Relaxed structures: ScGaN2

Films of ScGaN2 with (10-10) faces were cut to different thicknesses. Each has the bulk's composition, and bare surfaces. Indices refer to the conventional cell of the ordered crystal (R-3m). On the cubic axes of the simpler crystal in which Ga and Sc aren't told apart, (10-10) is of the type {211}. The in-plane lattice was held at the bulk's, and all atoms relaxed.

ScGaN2 (R-3m), relaxed in HSE06 (VASP):
{"group": "R-3m", "cell": {"a": 3.109, "c": 14.845}, "sites": [["Ga", "3b", 0, 0, 0.5], ["N", "6c", 0, 0, 0.2465], ["Sc", "3a", 0, 0, 0]]}

The (10-10) surface of ScGaN2 (R-3m), 3.6 Å film, relaxed in HSE06 (VASP):
16
Lattice="3.1094 0 0 0 14.8444 0 0 0 15.6922" pbc="T T F"
N 0 2.013 6.569
Ga 1.555 3.123 6.723
Sc 1.555 10.479 6.757
N 0 9.223 6.851
N 1.555 12.852 6.934
Sc 1.555 0.191 7.082
N 1.555 4.98 7.238
Ga 1.555 6.95 7.645
Ga 0 12.843 8.047
N 0 14.812 8.454
Sc 0 4.757 8.61
N 0 6.94 8.758
N 1.555 10.57 8.841
Sc 0 9.313 8.936
Ga 0 1.825 8.969
N 1.555 2.935 9.123

The (10-10) surface of ScGaN2 (R-3m), 3.6 Å film, relaxed in r2SCAN (VASP):
16
Lattice="3.1186 0 0 0 14.8703 0 0 0 15.6922" pbc="T T F"
N 0 2.012 6.592
Sc 1.559 10.498 6.744
Ga 1.559 3.136 6.759
N 0 9.227 6.854
N 1.559 12.858 6.9
Sc 1.559 0.171 7.061
N 1.559 5.015 7.251
Ga 1.559 6.986 7.658
Ga 0 12.841 8.034
N 0 14.812 8.441
Sc 0 4.785 8.631
N 0 6.969 8.792
N 1.559 10.6 8.838
Ga 0 1.82 8.933
Sc 0 9.329 8.948
N 1.559 2.944 9.1

The (10-10) surface of ScGaN2 (R-3m), 4.5 Å film, relaxed in HSE06 (VASP):
20
Lattice="3.1094 0 0 0 14.8444 0 0 0 16.5896" pbc="T T F"
Ga 1.555 1.735 6.095
N 1.555 3.5 6.55
Sc 1.555 10.916 6.635
N 0 0.852 6.828
N 1.555 6.486 6.823
Sc 0 5.138 6.862
N 1.555 12.792 7.42
N 0 10.23 7.602
Ga 0 2.65 8.121
Sc 1.555 0 8.295
Ga 1.555 7.422 8.295
Ga 0 12.195 8.469
N 0 4.615 8.987
N 1.555 2.052 9.17
Sc 0 9.707 9.728
N 1.555 8.358 9.767
N 0 13.993 9.761
Sc 1.555 3.928 9.955
N 1.555 11.344 10.039
Ga 1.555 13.109 10.494

The (10-10) surface of ScGaN2 (R-3m), 4.5 Å film, relaxed in r2SCAN (VASP):
20
Lattice="3.1186 0 0 0 14.8703 0 0 0 16.5896" pbc="T T F"
Ga 1.559 1.729 6.071
N 1.559 3.504 6.548
Sc 1.559 10.922 6.633
N 0 0.85 6.831
N 1.559 6.508 6.805
Sc 0 5.151 6.857
N 1.559 12.805 7.421
N 0 10.23 7.616
Ga 0 2.654 8.107
Sc 1.559 0 8.295
Ga 1.559 7.435 8.295
Ga 0 12.217 8.483
N 0 4.64 8.974
N 1.559 2.065 9.168
Sc 0 9.719 9.733
N 1.559 8.362 9.784
N 0 14.02 9.758
Sc 1.559 3.949 9.957
N 1.559 11.367 10.042
Ga 1.559 13.141 10.519

The (10-10) surface of ScGaN2 (R-3m), 5.4 Å film, relaxed in HSE06 (VASP):
24
Lattice="3.1094 0 0 0 14.8444 0 0 0 17.487" pbc="T T F"
N 0 1.549 4.902
Ga 1.555 2.67 5.079
Sc 1.555 0.09 5.757
N 1.555 3.834 6.497
N 0 13.798 6.529
Ga 0 12.021 7.069
Sc 0 5.24 7.468
N 1.555 11.138 7.473
Ga 0 2.616 7.583
N 1.555 1.176 7.717
N 1.555 6.154 8.415
Sc 0 14.828 8.4
N 0 3.742 9.072
Sc 1.555 9.913 9.087
N 0 8.721 9.77
Ga 1.555 7.28 9.904
Sc 1.555 4.656 10.019
N 0 13.603 10.014
Ga 1.555 12.72 10.418
N 0 6.063 10.99
N 1.555 10.943 10.958
Sc 0 9.806 11.73
Ga 0 7.226 12.408
N 1.555 8.347 12.585

The (10-10) surface of ScGaN2 (R-3m), 5.4 Å film, relaxed in r2SCAN (VASP):
24
Lattice="3.1186 0 0 0 14.8703 0 0 0 17.487" pbc="T T F"
N 0 1.557 4.883
Ga 1.559 2.688 5.045
Sc 1.559 0.1 5.742
N 1.559 3.846 6.485
N 0 13.834 6.527
Ga 0 12.057 7.089
Ga 0 2.629 7.55
Sc 0 5.258 7.464
N 1.559 11.167 7.489
N 1.559 1.194 7.701
Sc 0 -0.001 8.398
N 1.559 6.166 8.428
N 0 3.748 9.059
Sc 1.559 9.914 9.089
N 0 8.72 9.786
Ga 1.559 7.285 9.937
Sc 1.559 4.655 10.023
N 0 13.617 9.998
Ga 1.559 12.726 10.398
N 0 6.068 11.002
N 1.559 10.95 10.96
Sc 0 9.814 11.745
Ga 0 7.225 12.442
N 1.559 8.356 12.604
